Crystal record: FePt2Au3 (Cm)

This crystal was built from FePt5 (C2/m) by replacing 60% of the Pt by Au in an ordered pattern.

Method
Structure relaxed by r2SCAN in the program VASP. Relaxed separately: PBEsol (VASP).

Computing times, on virtual CPUs of a shared Intel Xeon server
Method | k-points | One run
r2SCAN (VASP) | 12×7×12 | not given
r2SCAN (GPAW) | 12×7×12 | 27 min on 8 CPUs
PBEsol (VASP) | 12×7×12 | not given
SCAN+rVV10 (VASP) | 12×7×12 | not given
PBEsol+DMFT (w2dynamics) | 12×6×12 | not given
One run is the wall time to compute the 6-atom cell from scratch, at fixed geometry with those k-points, plus any analysis of its bands, orbitals and charges, which differs between methods. DMFT's k-points and times are for primitive cells, which can have fewer atoms, and one run covers its bands and all the iterations of its loop.

The density of states is a broadened average over interpolated bands, and can be 20% or more from the value at the Fermi level itself. The spins were started parallel, and another order may lie lower.

Properties
Property | r2SCAN | PBEsol
Formation energy (eV/atom) | −0.019 | 0.027
Spin moment per atom (μB) | 0.61 | 0.58
Volume per atom (Å³) | 16.05 | 15.55
Density of states within 0.4 eV of E_F (states/eV per atom) | 0.61 | 0.75

It has no band gap in r2SCAN, and the states at the Fermi level are mainly Pt d and Fe d. The machine-learned potential SevenNet-l3i5 has no result, as it relaxes the crystal to another structure. Dynamical mean-field theory (PBEsol+DMFT in w2dynamics; U = 6.6 eV and J = 0.82 eV on Fe d) describes the paramagnet at 600 K. Such results depend on U and J. The paramagnet is a metal whose carriers scatter strongly off the large moments of Fe, so no mass enhancement is given. It has unscreened d moments of up to 2.8 μB.

Stability
Its r2SCAN energy of mixing from FePt5 and FeAu5 in the C2/m structure is +23 meV/atom.

Structure
The crystal is monoclinic (Cm). Its primitive cell in extended XYZ format, in Å:
6
Lattice="-2.8629 0 0 0 -5.6902 0.0175 1.4314 1.4261 5.9065" pbc="T T T"
Fe 0 -5.619 0.081
Pt 0 -2.878 0.012
Pt -1.431 -4.325 1.892
Au 0 0.048 4.021
Au 0 -2.876 3.974
Au -1.431 -1.413 1.894